Relaxed structures: HfTi5V2N4

The amount of Mo in HfTi5V2N4 was varied, by putting it in place of one V atom (site 1 of 2) in cells of 36 and 24 atoms. In each cell the atoms and the lattice relaxed.

HfTi5V2N4 (Pm), relaxed in PBEsol:
{"group": "Pm", "cell": {"a": 6.835, "b": 2.997, "c": 7.01, "beta": 91.53}, "sites": [["Hf", "1b", 0.4765, 0.5, 0.2895], ["N", "1a", 0.0025, 0, 0.9986], ["N", "1a", 0.4939, 0, 0.5078], ["N", "1b", 0.006, 0.5, 0.5109], ["N", "1b", 0.5013, 0.5, 0.9859], ["Ti", "1a", 0.2941, 0, 0.9645], ["Ti", "1a", 0.7078, 0, 0.9977], ["Ti", "1a", 0.8005, 0, 0.5005], ["Ti", "1b", 0.0192, 0.5, 0.207], ["Ti", "1b", 0.5112, 0.5, 0.7012], ["V", "1a", 0.1977, 0, 0.5377], ["V", "1b", 0.9894, 0.5, 0.7988]]}

HfTi5V2N4 (Pm), relaxed in r2SCAN+D3(BJ)-ATM+SOC:
{"group": "Pm", "cell": {"a": 6.859, "b": 3.011, "c": 7.026, "beta": 91.56}, "sites": [["Hf", "1b", 0.4764, 0.5, 0.2891], ["N", "1a", 0.0026, 0, 0.9997], ["N", "1a", 0.494, 0, 0.5068], ["N", "1b", 0.0056, 0.5, 0.5107], ["N", "1b", 0.5016, 0.5, 0.9856], ["Ti", "1a", 0.2934, 0, 0.9646], ["Ti", "1a", 0.7086, 0, 0.9973], ["Ti", "1a", 0.8002, 0, 0.5007], ["Ti", "1b", 0.0197, 0.5, 0.2078], ["Ti", "1b", 0.5106, 0.5, 0.7009], ["V", "1a", 0.1977, 0, 0.5389], ["V", "1b", 0.9898, 0.5, 0.7979]]}

HfTi5V2N4 (Pm), relaxed in HSE06:
{"group": "Pm", "cell": {"a": 6.817, "b": 3.019, "c": 7.012, "beta": 90.21}, "sites": [["Hf", "1b", 0.4832, 0.5, 0.2899], ["N", "1a", 0.0039, 0, 0.0017], ["N", "1a", 0.4937, 0, 0.5076], ["N", "1b", 0.0044, 0.5, 0.5083], ["N", "1b", 0.503, 0.5, 0.9845], ["Ti", "1a", 0.2941, 0, 0.9721], ["Ti", "1a", 0.7103, 0, 0.9867], ["Ti", "1a", 0.8003, 0, 0.5111], ["Ti", "1b", 0.0114, 0.5, 0.2062], ["Ti", "1b", 0.4971, 0.5, 0.7009], ["V", "1a", 0.1953, 0, 0.5368], ["V", "1b", 0.0033, 0.5, 0.7942]]}

Mo substituting for V (site 1 of 2) in HfTi5V2N4 (Pm), 16.7% Mo, relaxed in r2SCAN:
36
Lattice="-0.0837 0 6.8728 7.0674 0 -0.0863 0 9.0845 0" pbc="T T T"
N 7.063 6.056 -0.064
N 3.528 1.514 0
N 0.033 3.062 0.02
N 3.606 4.547 -0.007
N 3.606 7.565 -0.007
N 0.033 9.051 0.02
Ti 1.464 1.514 0.12
Ti 1.472 4.559 0.119
Ti 1.472 7.554 0.119
V 3.797 3.039 1.313
V 3.799 6.056 1.306
V 3.797 9.073 1.313
Ti 6.804 0 1.934
Ti 6.804 3.028 1.934
Ti 6.801 6.056 1.938
Hf 2.002 1.514 3.245
Hf 2.007 4.543 3.251
N 3.548 6.056 3.345
Hf 2.007 7.57 3.251
N 3.544 0.002 3.353
N 6.922 1.514 3.363
N 3.544 3.026 3.353
Ti 4.913 4.541 3.438
N 6.925 4.545 3.364
Ti 4.913 7.571 3.438
N 6.925 7.568 3.364
Ti 4.911 1.514 3.453
Ti 6.994 3.03 4.784
Ti 6.985 6.056 4.787
Ti 6.994 9.083 4.784
Ti 3.485 6.056 5.449
Ti 3.463 3.043 5.45
Ti 3.463 9.07 5.45
Mo 5.511 1.514 6.736
V 5.548 4.548 6.738
V 5.548 7.564 6.738

Mo substituting for V (site 1 of 2) in HfTi5V2N4 (Pm), 16.7% Mo, relaxed in PBEsol:
36
Lattice="-0.0888 0 6.8302 7.0275 0 -0.0915 0 9.0151 0" pbc="T T T"
N 7.016 6.01 -0.071
N 3.514 1.503 0
N 0.023 3.038 0.019
N 3.588 4.513 -0.008
N 3.588 7.507 -0.008
N 0.023 8.982 0.019
Ti 1.45 1.503 0.119
Ti 1.461 4.523 0.119
Ti 1.461 7.497 0.119
V 3.764 3.014 1.303
V 3.769 6.01 1.298
V 3.764 9.006 1.303
Ti 6.757 -0.001 1.922
Ti 6.757 3.006 1.922
Ti 6.755 6.01 1.924
Hf 1.992 1.503 3.219
Hf 1.995 4.508 3.223
Hf 1.995 7.512 3.223
N 3.527 0.001 3.328
N 6.884 1.503 3.334
N 3.527 3.004 3.328
N 6.887 4.51 3.335
N 3.53 6.01 3.322
N 6.887 7.51 3.335
Ti 4.882 1.503 3.442
Ti 4.884 4.507 3.423
Ti 4.884 7.513 3.423
Ti 6.961 3.007 4.742
Ti 6.946 6.01 4.745
Ti 6.961 9.013 4.742
Ti 3.425 3.018 5.415
Ti 3.458 6.01 5.414
Ti 3.425 9.002 5.415
Mo 5.487 1.503 6.679
V 5.52 4.514 6.686
V 5.52 7.506 6.686

Mo substituting for V (site 1 of 2) in HfTi5V2N4 (Pm), 16.7% Mo, relaxed in r2SCAN+D3(BJ)-ATM+SOC:
36
Lattice="-0.0847 0 6.8532 7.0446 0 -0.0874 0 9.0614 0" pbc="T T T"
N 7.041 6.041 -0.065
N 3.514 1.51 -0.001
N 0.033 3.054 0.019
N 3.593 4.536 -0.008
N 3.593 7.546 -0.008
N 0.033 9.027 0.019
Ti 1.459 1.51 0.124
Ti 1.468 4.547 0.118
Ti 1.468 7.534 0.118
V 3.784 3.032 1.31
V 3.786 6.041 1.303
V 3.784 9.05 1.31
Ti 6.78 0 1.927
Ti 6.78 3.021 1.927
Ti 6.778 6.041 1.93
Hf 1.995 1.51 3.231
Hf 2 4.531 3.239
Hf 2 7.551 3.239
N 3.532 0.002 3.343
N 3.532 3.018 3.343
N 3.535 6.041 3.336
Ti 4.896 1.51 3.445
N 6.901 1.51 3.352
Ti 4.897 4.529 3.429
N 6.904 4.533 3.353
N 6.904 7.549 3.353
Ti 4.897 7.553 3.429
Ti 6.975 3.022 4.769
Ti 6.963 6.041 4.773
Ti 6.975 9.06 4.769
Ti 3.445 3.035 5.433
Ti 3.472 6.041 5.432
Ti 3.445 9.047 5.433
Mo 5.492 1.51 6.714
V 5.528 4.536 6.717
V 5.528 7.545 6.717

Mo substituting for V (site 1 of 2) in HfTi5V2N4 (Pm), 16.7% Mo, relaxed in HSE06:
36
Lattice="-0.05 0 6.8237 7.0367 0 -0.0514 0 9.0482 0" pbc="T T T"
N 3.503 1.508 0.016
N 0.035 3.046 0.027
N 3.581 4.528 0.009
N 0.005 6.032 0.031
N 3.581 7.537 0.009
N 0.035 9.018 0.027
Ti 1.452 1.508 0.107
Ti 1.457 4.539 0.103
Ti 1.457 7.525 0.103
V 3.799 3.029 1.314
V 3.803 6.032 1.303
V 3.799 9.035 1.314
Ti 6.802 0.002 1.957
Ti 6.802 3.015 1.957
Ti 6.797 6.032 1.961
Hf 2.013 1.508 3.239
Hf 2.02 4.524 3.245
Hf 2.02 7.54 3.245
N 3.557 6.032 3.343
N 3.553 0.003 3.357
Ti 4.908 1.508 3.421
N 6.903 1.508 3.377
N 3.553 3.013 3.357
Ti 4.908 4.522 3.404
N 6.905 4.527 3.374
Ti 4.908 7.542 3.404
N 6.905 7.537 3.374
Ti 6.96 3.02 4.792
Ti 6.95 6.032 4.798
Ti 6.96 9.044 4.792
Ti 3.492 3.034 5.434
Ti 3.512 6.032 5.432
Ti 3.492 9.03 5.434
Mo 5.507 1.508 6.735
V 5.542 4.528 6.742
V 5.542 7.536 6.742

Mo substituting for V (site 1 of 2) in HfTi5V2N4 (Pm), 25% Mo, relaxed in r2SCAN:
24
Lattice="0 -6.0549 0 7.084 0 -0.1002 -0.0973 3.0275 6.8736" pbc="T T T"
N 3.54 -4.541 -0.003
N 0.032 -2.999 0.021
N 3.615 -1.514 -0.014
N 0.032 -0.029 0.021
Ti 1.471 -4.541 0.125
Ti 1.478 -1.514 0.128
V 3.816 -3.015 1.304
V 3.816 -0.013 1.304
Ti 6.803 -3.027 1.923
Ti 6.803 0 1.923
Hf 2 -4.541 3.237
Hf 2.006 -1.514 3.235
N 3.548 -3.029 3.343
N 6.937 -1.514 3.348
N 3.548 0.001 3.343
Ti 4.916 1.514 3.445
N 6.933 1.514 3.351
Ti 4.919 -1.514 3.45
Ti 7.012 -3.026 4.768
Ti 7.012 -0.001 4.768
Ti 3.45 -3.038 5.443
Ti 3.45 0.011 5.443
Mo 5.513 -1.514 6.715
V 5.552 1.514 6.71

Mo substituting for V (site 1 of 2) in HfTi5V2N4 (Pm), 25% Mo, relaxed in PBEsol:
24
Lattice="0 -6.0102 0 7.0429 0 -0.1024 -0.0995 3.0051 6.8312" pbc="T T T"
N 3.525 -4.508 -0.004
N 0.023 -2.976 0.02
N 3.598 -1.503 -0.014
N 0.023 -0.029 0.02
Ti 1.456 -4.508 0.123
Ti 1.468 -1.503 0.129
V 3.782 -2.995 1.296
V 3.782 -0.01 1.296
Ti 6.759 -3.004 1.914
Ti 6.759 -0.001 1.914
Hf 1.992 -4.508 3.211
Hf 1.996 -1.503 3.209
N 3.531 -3.006 3.32
N 6.899 -1.503 3.324
N 3.531 0.001 3.32
N 6.895 1.503 3.326
Ti 4.891 -1.503 3.438
Ti 4.888 1.503 3.428
Ti -0.065 -3.005 4.832
Ti -0.065 0 4.832
Ti 3.419 -3.015 5.41
Ti 3.419 0.01 5.41
Mo 5.49 -1.503 6.665
V 5.526 1.503 6.665

Mo substituting for V (site 1 of 2) in HfTi5V2N4 (Pm), 25% Mo, relaxed in r2SCAN+D3(BJ)-ATM+SOC:
24
Lattice="0 -6.0394 0 7.0631 0 -0.1008 -0.0979 3.0197 6.8536" pbc="T T T"
N 3.527 -4.53 -0.004
N 0.033 -2.991 0.021
N 3.603 -1.51 -0.015
N 0.033 -0.029 0.021
Ti 1.466 -4.53 0.127
Ti 1.476 -1.51 0.13
V 3.804 -3.008 1.301
V 3.804 -0.012 1.301
Ti 6.782 -3.019 1.917
Ti 6.782 -0.001 1.917
Hf 1.994 -4.53 3.223
Hf 2 -1.51 3.222
N 3.535 -3.021 3.333
N 6.918 -1.51 3.338
N 3.535 0.001 3.333
N 6.914 1.51 3.34
Ti 4.905 -1.51 3.441
Ti 4.902 1.51 3.435
Ti -0.069 -3.019 4.854
Ti -0.069 -0.001 4.854
Ti 3.436 -3.03 5.426
Ti 3.436 0.01 5.426
Mo 5.495 -1.51 6.695
V 5.534 1.51 6.69

Mo substituting for V (site 1 of 2) in HfTi5V2N4 (Pm), 25% Mo, relaxed in HSE06:
24
Lattice="0 -6.0278 0 7.066 0 -0.0694 -0.0679 3.0139 6.8214" pbc="T T T"
N 3.524 -4.521 0.014
N 0.037 -2.989 0.03
N 3.597 -1.507 0.001
N 0.037 -0.024 0.03
Ti 1.463 -4.521 0.113
Ti 1.465 -1.507 0.12
V 3.829 -2.999 1.296
V 3.829 -0.015 1.296
Ti 6.808 -3.012 1.944
Ti 6.808 -0.002 1.944
Hf 2.013 -4.521 3.224
Hf 2.018 -1.507 3.219
N 3.557 -3.015 3.34
N 3.557 0.002 3.34
Ti 4.92 -1.507 3.415
N 6.927 -1.507 3.357
Ti 4.918 1.507 3.405
N 6.924 1.507 3.357
Ti 6.986 -3.015 4.77
Ti 6.986 0.001 4.77
Ti 3.486 -3.026 5.421
Ti 3.486 0.012 5.421
Mo 5.517 -1.507 6.71
V 5.556 1.507 6.704
